Computed properties of Ti7VSi8 (Pmmm)

The starting structure is that of TiSi (Pmm2), with 1/8 of the Ti replaced by V in one ordered arrangement.

How was it computed?
Structure relaxed by r2SCAN in our DFT code. Relaxed separately: PBEsol (our DFT code), the hybrid HISS+SOC (our DFT code) and the machine-learned potential PET-OMat-S.

Computing times, on virtual CPUs of a shared AMD EPYC server
Method | k-points | One run
r2SCAN (our DFT code) | 4×4×7 | 66 s on 1 CPU
r2SCAN (VASP) | 4×4×7 | not given
PBEsol (our DFT code) | 4×4×7 | 35 s on 1 CPU
r2SCAN-L (VASP) | 4×4×7 | not given
r2SCAN+SOC (our DFT code) | 4×4×7 | 94 s on 2 CPUs
HSE06 (our DFT code) | 4×4×7 | 1.8 min on 4 CPUs
HISS+SOC (our DFT code) | 4×4×7 | 7.7 min on 16 CPUs
PET-OMat-S | n/a | under 1 s on 1 CPU
One run is the wall time to compute the 16-atom cell from scratch, at fixed geometry with those k-points, plus any analysis of its bands, orbitals and charges, which differs between methods.

HISS+SOC tends to make a metal's bands too wide and its moments too large, so a GGA is often nearer to measurement. HISS is a doubly range-separated hybrid on PBE, with exact exchange only at middle range. The density of states is a broadened average over interpolated bands, and can be 20% or more from the value at the Fermi level itself. The k-mesh alone can make changes of about 3% in the density of states, so its trend here is hardly resolved.

Where are the atoms?
The crystal is orthorhombic (Pmmm). Its primitive cell in POSCAR format:
Ti7VSi8
1.0
7.5869 0 0
0 7.1915 0
0 0 4.1515
Si Ti V
8 7 1
Direct
0.7525 0.7541 0.4492
0.2475 0.7541 0.4492
0.2492 0 0.9492
0.7508 0 0.9492
0.7525 0.2459 0.4492
0.2475 0.2459 0.4492
0.2475 0.5 0.9492
0.7525 0.5 0.9492
0.5 0.7509 0.9492
0.5 0 0.4492
0 0.7564 0.9492
0.5 0.2491 0.9492
0.5 0.5 0.4492
0 0.5 0.4492
0 0.2436 0.9492
0 0 0.4492

What does the calculation predict?
Formation energy (eV/atom): r2SCAN gives −0.506, PBEsol gives −0.590, PET-OMat-S gives −0.504
Bulk modulus (GPa): PBEsol gives 149, PET-OMat-S gives 134
Density of states within 0.4 eV of E_F (states/eV per atom): r2SCAN gives 0.57, PBEsol gives 0.62, HISS+SOC gives 0.38
Shear modulus (GPa): PBEsol gives 53, PET-OMat-S gives 45

What is known of its stability?
At 0 K, PBEsol finds no imaginary vibration at the zone centre, though PET-OMat-S finds it unstable, with imaginary vibration at the zone centre (down to 37i cm⁻¹).